TaW2B6 (P6/mmm)

TaW2B6 was derived from TaMo2B6 (P6/mmm; itself made from MoB2 by substitution) by replacing Mo by W.

How was it computed?
Structure relaxed by PBEsol in the program VASP. Relaxed separately: the machine-learned potential MACE-MPA-0.

Computing times, on virtual CPUs of a shared server
Method | k-points | One run
PBEsol (VASP) | 12×12×3 | 75 s on 1 CPU
revTPSS (VASP) | 12×12×3 | 4.5 min on 1 CPU
MACE-MPA-0 | n/a | under 1 s on 1 CPU
One run is the wall time to compute the 9-atom cell from scratch, at fixed geometry with those k-points, plus any analysis of its bands, orbitals and charges, which differs between methods.

The density of states is a broadened average over interpolated bands, and can be 20% or more from the value at the Fermi level itself.

What does the calculation predict?
Formation energy (eV/atom): PBEsol gives −0.314, MACE-MPA-0 gives −0.274
Volume per atom (Å³): PBEsol gives 8.82, MACE-MPA-0 gives 8.95
Density of states at E_F (states/eV per atom): PBEsol gives 0.45

It has no band gap in PBEsol.

What is known of its stability?
At 0 K, MACE-MPA-0 finds a vibration that is very soft or unstable.

Where are the atoms?
The crystal is hexagonal (P6/mmm). Its primitive cell in fractional coordinates:
a, b, c = 3.055, 3.055, 9.824 Å; α, β, γ = 90°, 90°, 120°
B 0.6667 0.3333 0
B 0.3333 0.6667 0
B 0.6667 0.3333 0.6668
B 0.3333 0.6667 0.6668
B 0.6667 0.3333 0.3332
B 0.3333 0.6667 0.3332
W 0 0 0.1726
W 0 0 0.8274
Ta 0 0 0.5